Relaxed structures: Sn4S5Se3

Sheets with different numbers of layers were taken from layered Sn4S5Se3, stacked as in the bulk. Each sheet stands free in vacuum, and its atoms and in-plane lattice relaxed.

Sn4S5Se3 (Pm), relaxed in PBE+D3(BJ) (GPAW):
{"group": "Pm", "cell": {"a": 8.735, "b": 3.729, "c": 8.762, "beta": 94.99}, "sites": [["S", "1a", 0.2133, 0, 0.5428], ["S", "1a", 0.2887, 0, 0.9605], ["S", "1a", 0.7939, 0, 0.4569], ["S", "1b", 0.0415, 0.5, 0.2075], ["S", "1b", 0.459, 0.5, 0.2953], ["Se", "1a", 0.694, 0, 0.0352], ["Se", "1b", 0.556, 0.5, 0.7197], ["Se", "1b", 0.9495, 0.5, 0.778], ["Sn", "1a", 0.0006, 0, 0.0016], ["Sn", "1a", 0.5002, 0, 0.4975], ["Sn", "1b", 0.252, 0.5, 0.751], ["Sn", "1b", 0.7513, 0.5, 0.254]]}

A sheet of Sn4S5Se3 (Pm), 1 layer, relaxed in PBE+D3(BJ) (GPAW):
12
Lattice="3.7232 0 0 0 12.8527 0 0 0 16.2491" pbc="T T F"
Se 1.862 5.346 6.406
S 0 8.632 6.644
S 0 2.073 6.672
S 1.862 11.79 6.738
Sn 0 6.442 8.036
Sn 1.862 3.221 8.087
Sn 1.862 9.621 8.152
Sn 0 12.848 8.208
S 0 4.339 9.518
S 1.862 7.437 9.532
Se 1.862 1.139 9.803
Se 0 10.655 9.811

A sheet of Sn4S5Se3 (Pm), 2 layers, relaxed in PBE+D3(BJ) (GPAW):
24
Lattice="3.7266 0 0 0 12.8737 0 0 0 22.1741" pbc="T T F"
Se 1.863 5.362 6.431
S 0 8.616 6.612
S 0 2.1 6.665
S 1.863 11.819 6.689
Sn 1.863 3.237 8.096
Sn 0 6.452 8.069
Sn 1.863 9.633 8.09
Sn 0 0.001 8.16
S 0 4.346 9.542
S 1.863 7.475 9.534
Se 0 10.663 9.74
Se 1.863 1.135 9.769
Se 1.863 11.826 12.405
S 0 2.215 12.604
S 1.863 5.377 12.635
S 0 8.541 12.595
Sn 0 0.038 14.041
Sn 1.863 9.672 14.036
Sn 1.863 3.227 14.084
Sn 0 6.447 14.093
S 1.863 1.054 15.511
S 0 10.78 15.483
Se 0 4.275 15.728
Se 1.863 7.573 15.708
